CsNO (Amm2)

The starting structure is that of CsO2 (Cmmm), with half of the O replaced by N in one ordered arrangement.

How was it computed?
We optimised the atoms and lattice with plane-wave r2SCAN in our DFT code, keeping the symmetry. For comparison we relaxed it with PBEsol (our DFT code), the machine-learned potential MACE-MPA-0 and r2SCAN+D4 (VASP).

Computing times, on virtual CPUs of a shared Intel Xeon (Granite Rapids) server
Method | k-points | One run
r2SCAN (our DFT code) | 10×9×9 | 1.8 min on 1 CPU
r2SCAN (VASP) | 10×9×9 | not given
PBEsol (our DFT code) | 10×9×9 | 38 s on 1 CPU
r2SCAN+D4 (VASP) | 10×9×9 | not given
HSE03 (our DFT code) | 6×5×5 | 1.8 min on 1 CPU
MACE-MPA-0 | n/a | under 1 s on 1 CPU
One run is the wall time to compute the 3-atom cell from scratch, at fixed geometry with those k-points, plus any analysis of its bands, orbitals and charges, which differs between methods.

The Fermi velocity is from interpolated bands, which at times puts it 10 to 20% too low. The density of states is a broadened average over interpolated bands, and can be 20% or more from the value at the Fermi level itself.

Where are the atoms?
The crystal is orthorhombic (Amm2). Its primitive cell in fractional coordinates:
a, b, c = 3.653, 4.201, 4.201 Å; α, β, γ = 77.15°, 90°, 90°
N 0.5 0.0966 0.0966
O 0.5 0.9081 0.9081
Cs 0 0.4953 0.4953

What is known of its stability?
At 0 K, r2SCAN finds no imaginary vibration at the zone centre, though PBEsol finds almost no stiffness against one strain.

What does the calculation predict?
Property | r2SCAN | PBEsol | MACE-MPA-0 | r2SCAN+D4
Formation energy (eV/atom) | −0.247 | −0.299 | −0.461 | −0.304
Volume per atom (Å³) | 20.95 | 20.04 | 24.99 | 20.69
Density of states at E_F (states/eV per atom) | 1.39 | 1.31 | n/a | 1.38
Highest phonon at Γ (cm⁻¹) | 1484 | 1469 | 1337 | n/a
Mean Fermi velocity (10⁵ m/s) | 1.8 | 1.9 | n/a | 1.8

It has no band gap in r2SCAN, and the states at the Fermi level are mainly N p and O p.